Computed properties of Sb2FeNiS2 (Pm)

Sb2FeNiS2 was built from Nb2FeNiS2 (Pm; itself made from CoSbS by substitution) by replacing Nb by Sb.

How was it computed?
The geometry is from PBE (VASP, 500 eV cutoff) under symmetry constraints. Values from the machine-learned potential PET-OMat-S follow a separate relaxation.

Computing times, on virtual CPUs of a shared server
Method | k-points | One run
PBE (VASP) | 8×11×8 | 2.2 min on 2 CPUs
PET-OMat-S | n/a | under 1 s on 1 CPU
One run is the wall time to compute the 6-atom cell from scratch, at fixed geometry with those k-points, plus any analysis of its bands, orbitals and charges, which differs between methods.

The cell's proportions changed by 30% as it relaxed. The density of states is a broadened average over interpolated bands, and can be 20% or more from the value at the Fermi level itself. The properties listed below are for a state without spin. A further run found that under PBE a magnetic state lies lower, so the missing moment comes from the set-up and isn't that functional's prediction. The formation energy's elemental references include the S8 molecule.

What does the calculation predict?
Property | PBE | PET-OMat-S
Formation energy (eV/atom) | −0.081 | −0.095
Volume per atom (Å³) | 17.60 | 17.67
Bulk modulus (GPa) | n/a | 80
Density of states at E_F (states/eV per atom) | 0.68 | n/a

It has no band gap in PBE.

What is known of its stability?
At 0 K, PET-OMat-S finds no imaginary vibration in a supercell of 48 atoms.

Where are the atoms?
data_Sb2FeNiS2
_symmetry_space_group_name_H-M 'Pm'
_symmetry_Int_Tables_number 6
_cell_length_a 4.887
_cell_length_b 3.691
_cell_length_c 5.855
_cell_angle_alpha 90
_cell_angle_beta 90.27
_cell_angle_gamma 90
loop_
_atom_site_label
_atom_site_fract_x
_atom_site_fract_y
_atom_site_fract_z
S1 0.8391 0.5 0.4162
S2 0.3591 0 0.5941
Fe1 0.573 0.5 0.7216
Ni1 0.0699 0 0.2756
Sb1 0.5721 0 0.077
Sb2 0.0715 0.5 0.9155